Trigonal YAuTe2 from first principles

This crystal was modelled from LuAgTe2 (P-3m1) by replacing Lu by Y, then replacing Ag by Au.

The geometry is from r2SCAN (VASP, 500 eV cutoff) under symmetry constraints. Single-point runs followed with the hybrid HSE06 (PySCF) and RPA@r2SCAN (VASP). Values from PBEsol (GPAW) follow a separate relaxation.

Computing times, on virtual CPUs of a shared AMD EPYC server
Method | k-points | One run
r2SCAN (VASP) | 8×8×4 | not given
r2SCAN (GPAW) | 8×8×4 | 2.3 min on 2 CPUs
PBEsol (GPAW) | 8×8×4 | 55 s on 2 CPUs
SCAN (GPAW) | 8×8×4 | 3.1 min on 2 CPUs
TASK (GPAW) | 8×8×4 | 1.9 min on 2 CPUs
B1WC (VASP) | 4×4×2 | not given
HSE06 (PySCF) | 4×4×2 | not given
RPA@r2SCAN (VASP) | n/a | not given
One run is the wall time to compute the 4-atom cell from scratch, at fixed geometry with those k-points, plus any analysis of its bands, orbitals and charges, which differs between methods. The RPA's time for a cell covers about twenty starts of its program, on the primitive cell and several k-meshes, which count as one run.

A machine-learned potential finds that this structure, once disturbed, distorts and gains at least 48 meV per atom. The HSE06 k-mesh misses a band edge, which was reached by a step of 0.26 eV along the r2SCAN bands. Spin-orbit coupling is left out of the properties listed below, though the crystal holds Te. The RPA's numerical error is about 5 meV per atom in a crystal with a clear gap and 15 in one without, or at times three times that, so it doesn't resolve smaller differences.

{"space_group": "P-3m1 (No. 164)", "abc_angstrom": [4.377, 4.377, 6.815], "angles": [90, 90, 120], "sites": [["Au", "1a", 0, 0, 0], ["Te", "2d", 0.3333, 0.6667, 0.238], ["Y", "1b", 0, 0, 0.5]]}

Band gap (eV): r2SCAN gives 0.25, HSE06 gives 0.41, PBEsol gives 0.00
Formation energy (eV/atom): r2SCAN gives −0.933, PBEsol gives −0.807, RPA@r2SCAN gives −0.902
Volume per atom (Å³): r2SCAN gives 28.26, PBEsol gives 26.81
Highest TO phonon at Γ (cm⁻¹): PBEsol gives 165

The hybrid B1WC in the program VASP disagrees on the band gap, giving 0.69 eV.

At 0 K, r2SCAN finds it unstable against strain, though local-orbital AM05 in the program SIESTA finds no imaginary vibration at the zone centre.